Crystal record: SrAlB2O6 (R-3)

This crystal was derived from SrInB2O6 (R-3) by replacing In by Al.

Structure relaxed by PBEsol in the program Quantum ESPRESSO. Relaxed separately: the machine-learned potential MACE-MPA-0 and r2SCAN (VASP).

Computing times, on virtual CPUs of a shared AMD EPYC server
Method | k-points | One run
PBEsol (Quantum ESPRESSO) | 8×8×8 | 1.7 min on 8 CPUs
r2SCAN (VASP) | 8×8×8 | not given
RPA@r2SCAN (VASP) | n/a | not given
MACE-MPA-0 | n/a | under 1 s on 1 CPU
One run is the wall time to compute the 10-atom cell from scratch, at fixed geometry with those k-points, plus any analysis of its bands, orbitals and charges, which differs between methods. The RPA's time for a cell covers about twenty starts of its program, on the primitive cell and several k-meshes, which count as one run.

The density of states is a broadened average over interpolated bands, and can be 20% or more from the value at the Fermi level itself.

The crystal is trigonal (R-3). Its primitive cell in JSON:
{"lattice_angstrom": [[4.8413, 0.0, 0.0], [-2.4207, -4.1927, 0.0], [0.0, 2.7951, -5.3123]], "species": ["B", "B", "O", "O", "O", "O", "O", "O", "Sr", "Al"], "fractional": [[0.2343, 0.4685, 0.7028], [0.7657, 0.5315, 0.2972], [0.4729, 0.3966, 0.7118], [0.5271, 0.6034, 0.2882], [0.3153, 0.7881, 0.7118], [0.6847, 0.2119, 0.2882], [0.9237, 0.2389, 0.7118], [0.0763, 0.7611, 0.2882], [0.0, 0.0, 0.0], [0.5, 0.0, 0.5]]}

Formation energy (eV/atom): PBEsol gives −2.618, MACE-MPA-0 gives −2.745, r2SCAN gives −2.792
Volume per atom (Å³): PBEsol gives 10.78, MACE-MPA-0 gives 11.47, r2SCAN gives 10.85
Bulk modulus (GPa): MACE-MPA-0 gives 97
Density of states at E_F (states/eV per atom): PBEsol gives 0.97, r2SCAN gives 0.75

It has no band gap in PBEsol, and the states at the Fermi level are mainly O p. The hybrid HSE06 in the program VASP has no result, as it failed a test of convergence.

At 0 K, MACE-MPA-0 finds no imaginary vibration in a supercell of 80 atoms. The RPA's numerical error is about 5 meV per atom in a crystal with a clear gap and 15 in one without, or at times three times that, so it doesn't resolve smaller differences. In RPA@r2SCAN (VASP), at the PBEsol geometry and so with some strain energy, this crystal's formation energy from the elements is −2.780 eV/atom.